Relaxed structures: CdZnO2

Biaxial strain was applied to CdZnO2 in the (0001) plane. Positive strain is tensile. The atoms and the rest of the lattice relaxed, so that the only stress is the imposed one.

CdZnO2 (P3m1), +0.5% biaxial strain in the (0001) plane, relaxed in PBE (VASP):
{"group": "P3m1", "cell": {"a": 3.46, "c": 5.676}, "sites": [["Cd", "1b", "1/3", "2/3", 0.5075], ["O", "1a", 0, 0, 0.3494], ["O", "1b", "1/3", "2/3", 0.9016], ["Zn", "1a", 0, 0, 0.0021]]}

CdZnO2 (P3m1), +1% biaxial strain in the (0001) plane, relaxed in PBE (VASP):
{"group": "P3m1", "cell": {"a": 3.477, "c": 5.649}, "sites": [["Cd", "1b", "1/3", "2/3", 0.506], ["O", "1a", 0, 0, 0.3506], ["O", "1b", "1/3", "2/3", 0.9026], ["Zn", "1a", 0, 0, 0.0013]]}

CdZnO2 (P3m1), +1.5% biaxial strain in the (0001) plane, relaxed in PBE (VASP):
{"group": "P3m1", "cell": {"a": 3.495, "c": 5.621}, "sites": [["Cd", "1b", "1/3", "2/3", 0.5045], ["O", "1a", 0, 0, 0.3519], ["O", "1b", "1/3", "2/3", 0.9036], ["Zn", "1a", 0, 0, 0.0006]]}

CdZnO2 (P3m1), +1.5% biaxial strain in the (0001) plane, other dimensions held, relaxed in PBE (VASP):
{"group": "P3m1", "cell": {"a": 3.495, "c": 5.702}, "sites": [["Cd", "1b", "1/3", "2/3", 0.506], ["O", "1a", 0, 0, 0.3505], ["O", "1b", "1/3", "2/3", 0.9015], ["Zn", "1a", 0, 0, 0.0026]]}
